ScGa2Al2N5 (P1)

ScGa2Al2N5 was modelled from ScIn2Al2N5 (C2/m; itself made from InN by substitution) by replacing In by Ga, then rearranging the Sc and Ga atoms into a pattern of space group P1.

Method
The geometry is from PBE (VASP, 520 eV cutoff). Single-point runs followed with the hybrid HSE06 (VASP).

Computing times, on virtual CPUs of a shared server
Method | k-points | One run
PBE (VASP) | 4×4×3 | not given
r2SCAN (GPAW) | 4×4×3 | 28 min on 8 CPUs
HSE06 (VASP) | 3×2×2 | not given
One run is the wall time to compute the 20-atom cell from scratch, at fixed geometry with those k-points, plus any analysis of its bands, orbitals and charges, which differs between methods.

The HSE06 k-mesh misses a band edge, which was reached by a step of 0.33 eV along the PBE bands.

Properties
Property | PBE | HSE06
Band gap (eV) | 1.91 | 3.22
Formation energy (eV/atom) | −0.806 | n/a
Volume per atom (Å³) | 9.65 | n/a

In PBE the gap is indirect; the valence edge is mainly N p; the conduction edge is mainly Ga s. The machine-learned potential PET-OMat-S+D3(BJ) disagrees on the formation energy, giving −1.013 eV/atom.

Stability
At 0 K, the machine-learned potential PET-OMat-S+D3(BJ) finds no imaginary vibration in a supercell of 40 atoms. In PBE another ordering, of space group Cm, lies 14 meV/atom lower.

Structure
The crystal is triclinic (P1). Its primitive cell in POSCAR format:
ScGa2Al2N5
1.0
-4.989 1.4917 0.0214
0.0205 6.034 -0.0027
-1.3389 -1.5101 -6.4002
N Al Sc Ga
10 4 2 4
Direct
0.1889 0.0956 0.6093
0.1969 0.611 0.6166
0.001 0.0012 0.004
0.9985 0.4982 0.9915
0.7976 0.898 0.3904
0.7981 0.3992 0.3926
0.5906 0.3056 0.818
0.5905 0.8051 0.8052
0.4194 0.6992 0.1849
0.414 0.1872 0.1819
0.6968 0.8519 0.0967
0.7036 0.3471 0.0948
0.2993 0.1472 0.9034
0.2974 0.6546 0.9017
0.5003 0.2473 0.5055
0.1049 0.5518 0.2959
0.5039 0.7488 0.4999
0.1029 0.0492 0.2967
0.9017 0.9488 0.7043
0.8939 0.4529 0.7066